Relaxed structures: TaRhSn

In TaRhSn, every Sn atom was replaced by Ge or Pb. Each began in the structure of TaRhSn, and the atoms and the lattice relaxed within its symmetry.

TaRhSn (F-43m), relaxed in MS-PBEl (VASP):
{"group": "F-43m", "cell": {"a": 6.141}, "sites": [["Rh", "4c", 0.25, 0.25, 0.25], ["Sn", "4b", 0, 0, 0.5], ["Ta", "4a", 0, 0, 0]]}

TaRhSn (F-43m), relaxed in MS2 (GPAW):
{"group": "F-43m", "cell": {"a": 6.129}, "sites": [["Rh", "4c", 0.25, 0.25, 0.25], ["Sn", "4b", 0, 0, 0.5], ["Ta", "4a", 0, 0, 0]]}

TaRhGe (F-43m), relaxed in PBEsol (Quantum ESPRESSO):
{"group": "F-43m", "cell": {"a": 5.908}, "sites": [["Ge", "4b", 0, 0, 0.5], ["Rh", "4c", 0.25, 0.25, 0.25], ["Ta", "4a", 0, 0, 0]]}

TaRhGe (F-43m), relaxed in LDA (GPAW):
{"group": "F-43m", "cell": {"a": 5.871}, "sites": [["Ge", "4b", 0, 0, 0.5], ["Rh", "4c", 0.25, 0.25, 0.25], ["Ta", "4a", 0, 0, 0]]}

TaRhGe (F-43m), relaxed in MS-PBEl (VASP):
{"group": "F-43m", "cell": {"a": 5.928}, "sites": [["Ge", "4b", 0, 0, 0.5], ["Rh", "4c", 0.25, 0.25, 0.25], ["Ta", "4a", 0, 0, 0]]}

TaRhGe (F-43m), relaxed in MS2 (GPAW):
{"group": "F-43m", "cell": {"a": 5.914}, "sites": [["Ge", "4b", 0, 0, 0.5], ["Rh", "4c", 0.25, 0.25, 0.25], ["Ta", "4a", 0, 0, 0]]}

TaRhPb (F-43m), relaxed in PBEsol (Quantum ESPRESSO):
{"group": "F-43m", "cell": {"a": 6.203}, "sites": [["Pb", "4b", 0, 0, 0.5], ["Rh", "4c", 0.25, 0.25, 0.25], ["Ta", "4a", 0, 0, 0]]}

TaRhPb (F-43m), relaxed in LDA (GPAW):
{"group": "F-43m", "cell": {"a": 6.16}, "sites": [["Pb", "4b", 0, 0, 0.5], ["Rh", "4c", 0.25, 0.25, 0.25], ["Ta", "4a", 0, 0, 0]]}

TaRhPb (F-43m), relaxed in MS-PBEl (VASP):
{"group": "F-43m", "cell": {"a": 6.226}, "sites": [["Pb", "4b", 0, 0, 0.5], ["Rh", "4c", 0.25, 0.25, 0.25], ["Ta", "4a", 0, 0, 0]]}

TaRhPb (F-43m), relaxed in MS2 (GPAW):
{"group": "F-43m", "cell": {"a": 6.207}, "sites": [["Pb", "4b", 0, 0, 0.5], ["Rh", "4c", 0.25, 0.25, 0.25], ["Ta", "4a", 0, 0, 0]]}

TaRhPb (F-43m), held on the lattice of TaRhSn, relaxed in r2SCAN (VASP):
{"group": "F-43m", "cell": {"a": 6.162}, "sites": [["Pb", "4b", 0, 0, 0.5], ["Rh", "4c", 0.25, 0.25, 0.25], ["Ta", "4a", 0, 0, 0]]}

TaRhPb (F-43m), held on the lattice of TaRhSn, relaxed in PBEsol (Quantum ESPRESSO):
{"group": "F-43m", "cell": {"a": 6.122}, "sites": [["Pb", "4b", 0, 0, 0.5], ["Rh", "4c", 0.25, 0.25, 0.25], ["Ta", "4a", 0, 0, 0]]}

TaRhPb (F-43m), held on the lattice of TaRhSn, relaxed in LDA (GPAW):
{"group": "F-43m", "cell": {"a": 6.079}, "sites": [["Pb", "4b", 0, 0, 0.5], ["Rh", "4c", 0.25, 0.25, 0.25], ["Ta", "4a", 0, 0, 0]]}

TaRhPb (F-43m), held on the lattice of TaRhSn, relaxed in MS-PBEl (VASP):
{"group": "F-43m", "cell": {"a": 6.141}, "sites": [["Pb", "4b", 0, 0, 0.5], ["Rh", "4c", 0.25, 0.25, 0.25], ["Ta", "4a", 0, 0, 0]]}

TaRhPb (F-43m), held on the lattice of TaRhSn, relaxed in MS2 (GPAW):
{"group": "F-43m", "cell": {"a": 6.129}, "sites": [["Pb", "4b", 0, 0, 0.5], ["Rh", "4c", 0.25, 0.25, 0.25], ["Ta", "4a", 0, 0, 0]]}
